Hexagonal MnRhAs from first principles

The starting structure is a calculated one from the Open Quantum Materials Database.

How was it computed?
Our DFT code relaxed the cell in PBEsol, with our DFT code's soft PAW datasets, plane waves to 420 eV, Gaussian smearing of 0.1 eV. That geometry also served for the hybrid HSE06 (our DFT code). A copy was also relaxed with the machine-learned potential PET-OMat-S.

Computing times, on virtual CPUs of a shared AMD EPYC server
Method | k-points | One run
PBEsol (our DFT code) | 11×11×6 | 69 s on 1 CPU
MS1 (VASP) | 11×11×6 | not given
r2SCAN (VASP) | 11×11×6 | not given
HSE06 (our DFT code) | 10×10×6 | 62 s on 12 CPUs
PET-OMat-S | n/a | under 1 s on 1 CPU
PBEsol+DMFT (w2dynamics) | 10×10×6 | not given
One run is the wall time to compute the 6-atom cell from scratch, at fixed geometry with those k-points, plus any analysis of its bands, orbitals and charges, which differs between methods. DMFT's k-points and times are for primitive cells, which can have fewer atoms, and one run covers its bands and all the iterations of its loop.

The formation energy's elemental references include antiferromagnetic fcc Mn. HSE06 tends to make a metal's bands too wide and its moments too large, so a GGA is often nearer to measurement. The density of states is a broadened average over interpolated bands, and can be 20% or more from the value at the Fermi level itself. Bulk MnRhAs was computed with parallel spins. At its relaxed geometry under PBEsol, the lower of two antiparallel starts ends about 70 meV per magnetic atom higher, and no other order was tried.

Where are the atoms?
The crystal is hexagonal (P63mc). Its primitive cell in extended XYZ format, in Å:
6
Lattice="4.0256 0 0 -2.0128 -3.4863 0 0 0 -6.3035" pbc="T T T"
Mn 0 0 -0.01
Mn 0 0 -3.162
As 2.013 -1.162 -1.085
As 0 -2.324 -4.236
Rh 2.013 -1.162 -4.917
Rh 0 -2.324 -1.766

What does the calculation predict?
Property | Method and value
Formation energy (eV/atom) | PBEsol gives −0.230, PET-OMat-S gives −0.266
Spin moment per atom (μB) | PBEsol gives 1.12, HSE06 gives 1.24
Volume per atom (Å³) | PBEsol gives 14.74, PET-OMat-S gives 15.42
Bulk modulus (GPa) | PBEsol gives 154, PET-OMat-S gives 119
Density of states at E_F (states/eV per atom) | PBEsol gives 0.47, HSE06 gives 0.31
Shear modulus (GPa) | PBEsol gives 35, PET-OMat-S gives 25

It has no band gap in PBEsol, and the states at the Fermi level are mainly Mn d and Rh d. It has none in HSE06 either. Dynamical mean-field theory (PBEsol+DMFT in w2dynamics; U = 6 eV and J = 0.76 eV on Mn d; U = 4.5 eV and J = 0.67 eV on Rh d; a static U of 2 eV on As p) describes the paramagnet at 600 K. Such results depend on U and J, and some true Mott insulators stay metals. The paramagnet is a bad metal, in which d electrons of Mn scatter too strongly to form quasiparticles, so it has no mass enhancement. It has unscreened d moments of up to 3.5 μB.

What is known of its stability?
At 0 K, PBEsol finds no imaginary vibration at the zone centre.